HfZrMoTe6 (P3m1)

This crystal was modelled from HfZrPtTe6 (P3m1; itself made from HfTe2 by substitution) by replacing Pt by Mo.

How was it computed?
Structure relaxed by r2SCAN+rVV10 in the program VASP. Also run on that structure: the hybrid HSE06 (VASP). Relaxed separately: rev-vdW-DF2 (VASP).

Computing times, on virtual CPUs of a shared Intel Xeon server
Method | k-points | One run
r2SCAN+rVV10 (VASP) | 10×10×2 | 11 min on 8 CPUs
rev-vdW-DF2 (VASP) | 10×10×2 | 7.3 min on 16 CPUs
r2SCAN-L (VASP) | 10×10×2 | 8.3 min on 1 CPU
TPSS (VASP) | 10×10×2 | 49 min on 1 CPU
HSE06 (VASP) | 10×10×2 | 71 min on 16 CPUs
One run is the wall time to compute the 9-atom cell from scratch, at fixed geometry with those k-points, plus any analysis of its bands, orbitals and charges, which differs between methods. HSE06 (VASP) takes its exact exchange from every second k-point along each axis.

A machine-learned potential finds that this structure, once disturbed, distorts and gains at least 60 meV per atom. HSE06 tends to make a metal's bands too wide and its moments too large, so a GGA is often nearer to measurement. The density of states is a broadened average over interpolated bands, and can be 20% or more from the value at the Fermi level itself.

Where are the atoms?
The crystal is trigonal, P3m1 (No. 156), with a = 3.845 Å, c = 20.187 Å. Its sites are Zr 1a (0, 0, 0.9963); Te 1b (1/3, 2/3, 0.0875), 1c (2/3, 1/3, 0.2477), 1b (1/3, 2/3, 0.4260), 1c (2/3, 1/3, 0.5840), 1b (1/3, 2/3, 0.7497), 1c (2/3, 1/3, 0.9050); Hf 1a (0, 0, 0.3368); Mo 1a (0, 0, 0.6669).

What does the calculation predict?
Property | r2SCAN+rVV10 | HSE06 | rev-vdW-DF2
Formation energy (eV/atom) | −0.665 | n/a | n/a
Volume per atom (Å³) | 28.72 | n/a | 27.72
Density of states at E_F (states/eV per atom) | 0.37 | 0.20 | 0.42

It has no band gap in r2SCAN+rVV10, and the states at the Fermi level are mainly Mo d and Te p. It has none in HSE06 either.